Tetragonal Ti2VSn from first principles

The starting structure is a calculated one from the Alexandria database (agm001115375).

Method
Our DFT code relaxed the cell in PBEsol, with our DFT code's soft PAW datasets, plane waves to 420 eV, Gaussian smearing of 0.1 eV. That geometry also served for the hybrid HSE06 (our DFT code) and r2SCAN (VASP). A copy was also relaxed with the machine-learned potential PET-OMat-S.

Computing times, on virtual CPUs of a shared AMD EPYC server
Method | k-points | One run
PBEsol (our DFT code) | 12×12×7 | 23 s on 1 CPU
r2SCAN (VASP) | 12×12×7 | not given
mBEEF (VASP) | 12×12×7 | not given
HSE06 (our DFT code) | 11×11×7 | 28 s on 6 CPUs
HSE03 (our DFT code) | 11×11×7 | 30 s on 6 CPUs
PET-OMat-S | n/a | under 1 s on 1 CPU
One run is the wall time to compute the 4-atom cell from scratch, at fixed geometry with those k-points, plus any analysis of its bands, orbitals and charges, which differs between methods.

The Fermi velocity is from interpolated bands, which at times puts it 10 to 20% too low. HSE06 tends to make a metal's bands too wide and its moments too large, so a GGA is often nearer to measurement. The density of states is a broadened average over interpolated bands, and can be 20% or more from the value at the Fermi level itself.

Structure
data_Ti2VSn
_symmetry_space_group_name_H-M 'P4/mmm'
_symmetry_Int_Tables_number 123
_cell_length_a 3.297
_cell_length_b 3.297
_cell_length_c 6.061
_cell_angle_alpha 90
_cell_angle_beta 90
_cell_angle_gamma 90
loop_
_atom_site_label
_atom_site_fract_x
_atom_site_fract_y
_atom_site_fract_z
Ti1 0 0 0.2234
V1 0.5 0.5 0
Sn1 0.5 0.5 0.5

Properties
Formation energy (eV/atom): PBEsol gives −0.266, PET-OMat-S gives −0.221
Volume per atom (Å³): PBEsol gives 16.47, PET-OMat-S gives 17.17
Bulk modulus (GPa): PBEsol gives 135, PET-OMat-S gives 115
Density of states at E_F (states/eV per atom): PBEsol gives 0.81, HSE06 gives 0.50, r2SCAN gives 0.73
Shear modulus (GPa): PBEsol gives 61, PET-OMat-S gives 49
Debye temperature from elasticity (K): PBEsol gives 394, PET-OMat-S gives 358
Highest phonon at Γ (cm⁻¹): PBEsol gives 285, PET-OMat-S gives 262
Mean Fermi velocity (10⁵ m/s): PBEsol gives 3.0, HSE06 gives 4.5, r2SCAN gives 3.3

It has no band gap in PBEsol, and the states at the Fermi level are mainly Ti d and V d. It has none in HSE06 or HSE03 either.

Stability
At 0 K, PBEsol finds no imaginary vibration at the zone centre.